Mn6FeGaN2 (Fm-3m)

The starting structure is a calculated one, made by putting other elements into a structure from the Materials Project or the Crystallography Open Database and relaxing it with the learned potential PET-OMat. Under PBEsol, the cell relaxed in another spin state than its last run found. The relaxed state has a net moment of 0.0 μB per cell, against 0.4, and lies 0.418 eV per cell higher. The last PBEsol run on this cell left a stress of 4.3 GPa, so it isn't at rest in the electronic state that this run found. That state may be a false one, with values that are far off.

Quantum ESPRESSO relaxed the cell in PBEsol, with GBRV 1.5 ultrasoft PBEsol pseudopotentials, cutoffs of 50 Ry for the orbitals and 400 Ry for the density, and Gaussian smearing of 0.1 eV. A copy was also relaxed with the machine-learned potential MACE-MPA-0 and r2SCAN (VASP).

Computing times, on virtual CPUs of a shared Intel Xeon server
Method | k-points | One run
PBEsol (Quantum ESPRESSO) | 7×7×7 | 5.5 min on 8 CPUs
r2SCAN (VASP) | 7×7×7 | not given
rMS-RPBEl (VASP) | 7×7×7 | not given
MACE-MPA-0 | n/a | 1.3 s on 1 CPU
PBEsol+DMFT (w2dynamics) | 14×14×14 | not given
One run is the wall time to compute the 10-atom cell from scratch, at fixed geometry with those k-points, plus any analysis of its bands, orbitals and charges, which differs between methods. DMFT's k-points and times are for primitive cells, which can have fewer atoms, and one run covers its bands and all the iterations of its loop.

The formation energy's elemental references include antiferromagnetic fcc Mn. The density of states is a broadened average over interpolated bands, and can be 20% or more from the value at the Fermi level itself. The spins were started parallel, and another order may lie lower.

Property | PBEsol | MACE-MPA-0 | r2SCAN
Formation energy (eV/atom) | −0.324 | −0.248 | n/a
Spin moment per atom (μB) | 0.04 | n/a | 2.26
Volume per atom (Å³) | 9.91 | 10.64 | n/a
Bulk modulus (GPa) | n/a | 127 | n/a
Density of states at E_F (states/eV per atom) | 0.87 | n/a | 0.56

It has no band gap in PBEsol, and the states at the Fermi level are mainly Mn d. Dynamical mean-field theory (PBEsol+DMFT in w2dynamics; U = 7.2 eV and J = 0.82 eV on Fe d; U = 6.8 eV and J = 0.76 eV on Mn d; a static U of 6 eV on N p) describes the paramagnet at 600 K. Such results depend on U and J, and some true Mott insulators stay metals. The paramagnet is a metal whose quasiparticles are damped, so its mass enhancement is rough. It has a mass enhancement of 2.4 and unscreened d moments of up to 1.7 μB.

At 0 K, MACE-MPA-0 finds no imaginary vibration in a supercell of 80 atoms.

The crystal is cubic (Fm-3m). Its primitive cell in fractional coordinates:
a, b, c = 5.194, 5.194, 5.194 Å; α, β, γ = 60°, 60°, 60°
N 0.25 0.25 0.25
N 0.75 0.75 0.75
Mn 0.5 0 0
Mn 0.5 0 0.5
Mn 0 0.5 0.5
Mn 0 0.5 0
Mn 0.5 0.5 0
Mn 0 0 0.5
Fe 0 0 0
Ga 0.5 0.5 0.5